Relaxed structures: K2P3

In K2P3, one K atom in 16 (8-fold site) was replaced by Sr or Ba. All runs used one cell of 40 atoms, in which the atoms and the lattice relaxed.

K2P3 (Fddd), relaxed in r2SCAN:
{"group": "Fddd", "origin": 2, "cell": {"a": 8.342, "b": 14.797, "c": 18.686}, "sites": [["K", "16g", 0.125, 0.125, 0.2614], ["K", "16g", 0.125, 0.125, 0.4997], ["P", "16f", 0.125, 0.2704, 0.125], ["P", "32h", 0.0994, 0.3021, 0.377]]}

K2P3 (Fddd), relaxed in PBEsol:
{"group": "Fddd", "origin": 2, "cell": {"a": 8.245, "b": 14.641, "c": 18.533}, "sites": [["K", "16g", 0.125, 0.125, 0.2596], ["K", "16g", 0.125, 0.125, 0.4993], ["P", "16f", 0.125, 0.2722, 0.125], ["P", "32h", 0.1024, 0.3012, 0.3767]]}

K2P3 (Fddd), relaxed in r2SCAN+D3(BJ)-ATM:
{"group": "Fddd", "origin": 2, "cell": {"a": 8.233, "b": 14.629, "c": 18.57}, "sites": [["K", "16g", 0.125, 0.125, 0.261], ["K", "16g", 0.125, 0.125, 0.4992], ["P", "16f", 0.125, 0.2717, 0.125], ["P", "32h", 0.1022, 0.3014, 0.3769]]}

Sr substituting for K (8-fold site) in K2P3 (Fddd), 1 in 16, spin-polarized, relaxed in r2SCAN:
40
Lattice="-8.2456 0.0996 0 0.0894 -7.4065 -9.2603 0.0894 -7.4065 9.2603" pbc="T T T"
K -4.091 -7.353 -6.885
K 0.049 -7.416 -6.737
P -3.804 -10.011 -4.662
P -0.057 -10.005 -4.591
P -1.934 -8.941 -4.626
P -6.139 -5.727 -4.555
P -4.187 -4.701 -4.583
P -8.095 -4.71 -4.519
K -4.024 -7.373 -2.571
Sr -2.017 -3.678 -2.371
K -6.05 -11.035 -2.274
K -8.076 -7.343 -2.344
K -1.927 -11.085 -2.084
K -6.139 -3.629 -2.082
P -2.068 -6.203 -0.143
P -3.952 -5.141 -0.106
P -0.082 -2.215 -0.106
P -1.965 -1.154 -0.143
P -1.766 -13.801 -0.007
P -6.269 -13.675 -0.009
P 0.104 -12.715 0.017
P -3.959 -9.455 0.017
P -5.831 -8.395 -0.009
P -2.088 -8.368 -0.007
P -5.825 -6.234 -0.002
P -6.454 -1.023 -0.002
K -2.017 -3.678 2.123
K -6.05 -11.035 2.186
K -1.927 -11.085 2.295
K -6.139 -3.629 2.25
K -8.099 -7.311 2.375
K -3.993 -7.347 2.523
P -2.01 -5.822 4.635
P -0.14 -4.752 4.599
P -8.003 -9.962 4.677
P -4.094 -9.954 4.741
P -6.051 -8.937 4.705
P -3.887 -4.758 4.669
K 0.08 -7.39 6.69
K -4.113 -7.321 6.916

Sr substituting for K (8-fold site) in K2P3 (Fddd), 1 in 16, spin-polarized, relaxed in PBEsol:
40
Lattice="-8.1473 0.1011 0 0.0904 -7.3448 -9.174 0.0904 -7.3448 9.174" pbc="T T T"
K -4.036 -7.303 -6.82
K 0.045 -7.375 -6.711
P -3.781 -9.915 -4.606
P -0.026 -9.909 -4.552
P -1.907 -8.845 -4.577
P -6.069 -5.685 -4.508
P -8.024 -4.671 -4.49
P -4.116 -4.674 -4.534
K -3.968 -7.311 -2.513
K -7.98 -7.288 -2.327
Sr -1.992 -3.647 -2.321
K -5.975 -10.941 -2.24
K -1.901 -10.992 -2.089
K -6.065 -3.597 -2.08
P -2.013 -6.113 -0.145
P -3.903 -5.06 -0.101
P -0.081 -2.235 -0.101
P -1.97 -1.182 -0.145
P -1.763 -13.698 -0.017
P -6.164 -13.541 0.001
P 0.104 -12.593 0.017
P -3.906 -9.39 0.017
P -5.785 -8.341 0.001
P -2.04 -8.285 -0.017
P -5.774 -6.177 -0.014
P -6.357 -1.017 -0.014
K -1.992 -3.647 2.137
K -5.975 -10.941 2.183
K -6.065 -3.597 2.215
K -1.901 -10.992 2.251
K -8.004 -7.235 2.354
K -3.937 -7.264 2.463
P -7.924 -9.864 4.64
P -1.986 -5.794 4.597
P -3.866 -4.73 4.622
P -0.112 -4.724 4.568
P -4.017 -9.867 4.684
P -5.971 -8.853 4.666
K 0.075 -7.328 6.661
K -4.061 -7.25 6.847

Sr substituting for K (8-fold site) in K2P3 (Fddd), 1 in 16, spin-polarized, relaxed in r2SCAN+D3(BJ)-ATM:
40
Lattice="-8.1407 0.0997 0 0.0892 -7.3301 -9.2028 0.0892 -7.3301 9.2028" pbc="T T T"
K -4.035 -7.273 -6.827
K 0.053 -7.335 -6.701
P -3.776 -9.898 -4.631
P -0.032 -9.892 -4.568
P -1.908 -8.832 -4.594
P -4.11 -4.658 -4.561
P -6.057 -5.686 -4.532
P -8.012 -4.675 -4.497
K -3.977 -7.297 -2.548
K -7.974 -7.269 -2.338
Sr -1.991 -3.64 -2.346
K -5.972 -10.92 -2.25
K -1.901 -10.97 -2.076
K -6.061 -3.59 -2.08
P -2.024 -6.137 -0.131
P -3.908 -5.08 -0.1
P -0.073 -2.201 -0.1
P -1.957 -1.143 -0.131
P -1.76 -13.641 -0.005
P -6.158 -13.519 -0.006
P 0.111 -12.563 0.016
P -3.914 -9.378 0.016
P -5.785 -8.322 -0.006
P -2.043 -8.299 -0.005
P -5.782 -6.164 -0.002
P -6.34 -1.016 -0.002
K -1.991 -3.64 2.116
K -5.972 -10.92 2.173
K -6.061 -3.59 2.222
K -1.901 -10.97 2.263
K -7.998 -7.237 2.376
K -3.945 -7.275 2.502
P -7.923 -9.852 4.642
P -1.984 -5.778 4.609
P -3.86 -4.718 4.635
P -0.116 -4.713 4.572
P -4.021 -9.836 4.706
P -5.976 -8.825 4.67
K 0.085 -7.313 6.655
K -4.058 -7.241 6.864

Ba substituting for K (8-fold site) in K2P3 (Fddd), 1 in 16, relaxed in r2SCAN:
40
Lattice="-8.3008 0.0542 0 0.0485 -7.4219 -9.2839 0.0485 -7.4219 9.2839" pbc="T T T"
K -4.132 -7.392 -6.922
K 0.03 -7.428 -6.748
P -3.878 -10.044 -4.674
P -4.275 -4.743 -4.653
P -0.131 -10.041 -4.597
P -2.006 -8.973 -4.641
P -6.203 -5.793 -4.581
P -8.133 -4.752 -4.581
K -4.117 -7.421 -2.56
K -6.153 -11.092 -2.287
K -8.199 -7.422 -2.346
Ba -2.051 -3.697 -2.334
K -2.002 -11.119 -2.092
K -6.201 -3.67 -2.108
P -2.184 -6.27 -0.138
P -1.918 -1.125 -0.138
P -1.822 -13.808 0.032
P -6.371 -13.723 0.025
P 0.053 -12.726 -0.011
P -4.058 -9.513 -0.011
P -5.935 -8.461 0.025
P -2.183 -8.431 0.032
P -5.949 -6.302 -0.026
P -4.07 -5.213 -0.018
P -0.032 -2.182 -0.018
P -6.454 -1.038 -0.026
K -2.051 -3.697 2.125
K -6.153 -11.092 2.161
K -2.002 -11.119 2.288
K -6.201 -3.67 2.283
K -8.222 -7.371 2.362
K -4.083 -7.389 2.536
P -8.079 -10.019 4.631
P -2.047 -5.844 4.643
P -0.175 -4.773 4.61
P -4.221 -10.011 4.703
P -6.151 -8.97 4.703
P -3.922 -4.776 4.687
K -8.237 -7.342 6.724
K -4.156 -7.34 6.938

Ba substituting for K (8-fold site) in K2P3 (Fddd), 1 in 16, relaxed in PBEsol:
40
Lattice="-8.1969 0.0569 0 0.0507 -7.3598 -9.1922 0.0507 -7.3598 9.1922" pbc="T T T"
K -4.069 -7.347 -6.839
K 0.029 -7.388 -6.716
P -3.862 -9.946 -4.618
P -0.085 -9.948 -4.565
P -1.974 -8.886 -4.592
P -4.199 -4.716 -4.59
P -6.13 -5.748 -4.527
P -8.057 -4.709 -4.542
K -4.056 -7.367 -2.504
K -6.072 -10.997 -2.252
K -8.098 -7.376 -2.344
Ba -2.024 -3.666 -2.266
K -1.973 -11.025 -2.109
K -6.122 -3.637 -2.096
P -2.118 -6.197 -0.117
P -1.93 -1.134 -0.117
P -1.833 -13.691 0.001
P -6.247 -13.596 0.017
P 0.057 -12.619 0.009
P -4.003 -9.432 0.009
P -5.897 -8.398 0.017
P -2.114 -8.36 0.001
P -5.917 -6.241 -0.022
P -4.024 -5.159 -0.043
P -0.024 -2.172 -0.043
P -6.327 -1.034 -0.022
K -2.024 -3.666 2.136
K -6.072 -10.997 2.156
K -1.973 -11.025 2.246
K -6.122 -3.637 2.244
K -8.125 -7.288 2.354
K -4.026 -7.303 2.476
P -7.995 -9.918 4.603
P -4.137 -9.926 4.65
P -2.023 -5.805 4.601
P -3.912 -4.743 4.627
P -0.135 -4.745 4.574
P -6.064 -8.887 4.665
K -8.138 -7.267 6.689
K -4.096 -7.258 6.848

Ba substituting for K (8-fold site) in K2P3 (Fddd), 1 in 16, relaxed in r2SCAN+D3(BJ)-ATM:
40
Lattice="-8.2029 0.0468 0 0.0418 -7.345 -9.2291 0.0418 -7.345 9.2291" pbc="T T T"
K -4.086 -7.316 -6.872
K 0.028 -7.349 -6.713
P -3.86 -9.929 -4.646
P -0.116 -9.931 -4.578
P -1.989 -8.863 -4.607
P -6.133 -5.757 -4.559
P -8.059 -4.718 -4.564
P -4.209 -4.709 -4.631
K -4.079 -7.348 -2.536
K -6.089 -10.982 -2.266
K -8.11 -7.353 -2.341
Ba -2.03 -3.661 -2.309
K -1.988 -11.006 -2.085
K -6.131 -3.637 -2.105
P -2.148 -6.208 -0.12
P -1.911 -1.114 -0.12
P -6.279 -13.575 0.02
P -1.826 -13.645 0.027
P 0.05 -12.571 -0.004
P -4.026 -9.441 -0.004
P -5.9 -8.39 0.02
P -2.15 -8.366 0.027
P -5.914 -6.234 -0.02
P -4.033 -5.152 -0.015
P -0.026 -2.17 -0.015
P -6.349 -1.041 -0.02
K -6.089 -10.982 2.149
K -2.03 -3.661 2.118
K -1.988 -11.006 2.262
K -6.131 -3.637 2.26
K -8.134 -7.304 2.358
K -4.046 -7.318 2.517
P -8.012 -9.911 4.598
P -2.029 -5.804 4.622
P -0.158 -4.737 4.583
P -4.161 -9.902 4.665
P -6.088 -8.863 4.67
P -3.901 -4.736 4.652
K -8.142 -7.272 6.693
K -4.111 -7.267 6.888
